Computed properties of TlIn3P4 (P3m1)

TlIn3P4 was derived from TlIn3N4 (P3m1; itself made from InN by substitution) by replacing N by P.

We optimised the atoms and lattice with plane-wave PBEsol in VASP, keeping the symmetry. For comparison we relaxed it with the machine-learned potential SevenNet-0.

Computing times, on virtual CPUs of a shared server
Method | k-points | One run
PBEsol (VASP) | 8×8×2 | 1.9 min on 1 CPU
SevenNet-0 | n/a | under 1 s on 1 CPU
One run is the wall time to compute the 8-atom cell from scratch, at fixed geometry with those k-points, plus any analysis of its bands, orbitals and charges, which differs between methods.

Spin-orbit coupling is left out of the properties listed below, though the crystal holds Tl. The formation energy's elemental references include orthorhombic P.

The crystal is trigonal, P3m1 (No. 156), with a = 4.171 Å, c = 13.691 Å. Its sites are P 1b (1/3, 2/3, 0.5580), 1a (0, 0, 0.8147), 1b (1/3, 2/3, 0.0623), 1a (0, 0, 0.3103); In 1a (0, 0, 0.0010), 1b (1/3, 2/3, 0.2488), 1a (0, 0, 0.4969); Tl 1b (1/3, 2/3, 0.7480). Tl has 4 P at 2.58 to 2.60 Å; In has 4 P at 2.55 to 2.56 Å.

Band gap (eV): PBEsol gives 0.11
Formation energy (eV/atom): PBEsol gives −0.089, SevenNet-0 gives −0.104
Volume per atom (Å³): PBEsol gives 25.78, SevenNet-0 gives 27.10
Bulk modulus (GPa): SevenNet-0 gives 54

The PBEsol gap is so narrow that the bands may be crossed or inverted.

At 0 K, SevenNet-0 finds no imaginary vibration in a supercell of 32 atoms.